Relaxed structures: Ti3InN

One point defect at a time was put into Ti3InN: N vacancy; In-on-Ti antisite (15-fold site); N interstitial. The perfect cell has 30 atoms. Its lattice was held, and the atoms relaxed.

A neutral N vacancy in Ti3InN (Cmmm), 30-atom cell, relaxed in r2SCAN:
{"group": "P2/m", "cell": {"a": 7.217, "b": 9.264, "c": 7.217, "beta": 108.36}, "sites": [["In", "1a", 0, 0, 0], ["In", "1h", 0.5, 0.5, 0.5], ["In", "2i", 0, 0.3315, 0], ["In", "2l", 0.5, 0.1657, 0.5], ["N", "1d", 0.5, 0, 0], ["N", "2j", 0.5, 0.3336, 0], ["N", "2k", 0, 0.3341, 0.5], ["Ti", "2m", 0.2803, 0, 0.724], ["Ti", "2n", 0.0746, 0.5, 0.3517], ["Ti", "2n", 0.3511, 0.5, 0.0732], ["Ti", "4o", 0.0736, 0.1642, 0.3531], ["Ti", "4o", 0.2768, 0.3305, 0.7205], ["Ti", "4o", 0.3533, 0.1675, 0.0767]]}

A neutral N vacancy in Ti3InN (Cmmm), 30-atom cell, relaxed in PBEsol:
{"group": "P2/m", "cell": {"a": 7.168, "b": 9.177, "c": 7.168, "beta": 108.46}, "sites": [["In", "1a", 0, 0, 0], ["In", "1h", 0.5, 0.5, 0.5], ["In", "2i", 0, 0.3317, 0], ["In", "2l", 0.5, 0.1657, 0.5], ["N", "1d", 0.5, 0, 0], ["N", "2j", 0.5, 0.3336, 0], ["N", "2k", 0, 0.3339, 0.5], ["Ti", "2m", 0.2803, 0, 0.7246], ["Ti", "2n", 0.0749, 0.5, 0.3518], ["Ti", "2n", 0.3512, 0.5, 0.0739], ["Ti", "4o", 0.0741, 0.1647, 0.353], ["Ti", "4o", 0.2767, 0.3306, 0.7208], ["Ti", "4o", 0.3533, 0.1675, 0.0774]]}

A neutral In-on-Ti antisite (15-fold site) in Ti3InN (Cmmm), 30-atom cell, relaxed in r2SCAN:
{"group": "Amm2", "cell": {"a": 9.264, "b": 8.448, "c": 11.704}, "sites": [["In", "2a", 0, 0, 0.0028], ["In", "2a", 0, 0, 0.7137], ["In", "2b", 0.5, 0, 0.4996], ["In", "4c", 0.1753, 0, 0.4965], ["In", "4c", 0.3336, 0, 0.9992], ["N", "4d", 0, 0.2319, 0.254], ["N", "8f", 0.3328, 0.2499, 0.2498], ["Ti", "2a", 0, 0, 0.2856], ["Ti", "4c", 0.3318, 0, 0.7212], ["Ti", "4c", 0.3355, 0, 0.2773], ["Ti", "4e", 0.5, 0.212, 0.8595], ["Ti", "4e", 0.5, 0.2131, 0.1383], ["Ti", "8f", 0.1665, 0.2146, 0.8623], ["Ti", "8f", 0.167, 0.2103, 0.1395]]}

A neutral In-on-Ti antisite (15-fold site) in Ti3InN (Cmmm), 30-atom cell, relaxed in PBEsol:
{"group": "Amm2", "cell": {"a": 9.177, "b": 8.38, "c": 11.633}, "sites": [["In", "2a", 0, 0, 0.0029], ["In", "2a", 0, 0, 0.7129], ["In", "2b", 0.5, 0, 0.4997], ["In", "4c", 0.1757, 0, 0.4961], ["In", "4c", 0.3335, 0, 0.9993], ["N", "4d", 0, 0.2323, 0.2541], ["N", "8f", 0.3327, 0.2499, 0.7498], ["Ti", "2a", 0, 0, 0.286], ["Ti", "4c", 0.3321, 0, 0.7215], ["Ti", "4c", 0.3354, 0, 0.2771], ["Ti", "4e", 0.5, 0.2123, 0.8601], ["Ti", "4e", 0.5, 0.2134, 0.1381], ["Ti", "8f", 0.1665, 0.2148, 0.8624], ["Ti", "8f", 0.1666, 0.2108, 0.1393]]}

A neutral N interstitial in Ti3InN (Cmmm), 30-atom cell, relaxed in r2SCAN:
{"group": "Amm2", "cell": {"a": 9.264, "b": 11.704, "c": 8.448}, "sites": [["In", "2a", 0, 0, 0.0324], ["In", "2b", 0.5, 0, 0.4953], ["In", "4c", 0.171, 0, 0.4847], ["In", "4c", 0.334, 0, 0.0018], ["N", "2a", 0, 0, 0.7714], ["N", "4d", 0, 0.2493, 0.2459], ["N", "8f", 0.3321, 0.2427, 0.7497], ["Ti", "4d", 0, 0.2229, 0.4952], ["Ti", "4e", 0.5, 0.1355, 0.785], ["Ti", "4e", 0.5, 0.143, 0.21], ["Ti", "8f", 0.1541, 0.1295, 0.7834], ["Ti", "8f", 0.1717, 0.1451, 0.2105], ["Ti", "8f", 0.3329, 0.2211, 0.4974]]}

A neutral N interstitial in Ti3InN (Cmmm), 30-atom cell, relaxed in PBEsol:
{"group": "Amm2", "cell": {"a": 9.177, "b": 11.633, "c": 8.38}, "sites": [["In", "2a", 0, 0, 0.0307], ["In", "2b", 0.5, 0, 0.4957], ["In", "4c", 0.1711, 0, 0.4863], ["In", "4c", 0.3337, 0, 0.0011], ["N", "2a", 0, 0, 0.7668], ["N", "4d", 0, 0.2488, 0.2462], ["N", "8f", 0.3323, 0.2431, 0.7498], ["Ti", "4d", 0, 0.2236, 0.4957], ["Ti", "4e", 0.5, 0.1353, 0.7849], ["Ti", "4e", 0.5, 0.1426, 0.2102], ["Ti", "8f", 0.1547, 0.1299, 0.7827], ["Ti", "8f", 0.1716, 0.144, 0.2115], ["Ti", "8f", 0.333, 0.2214, 0.4975]]}
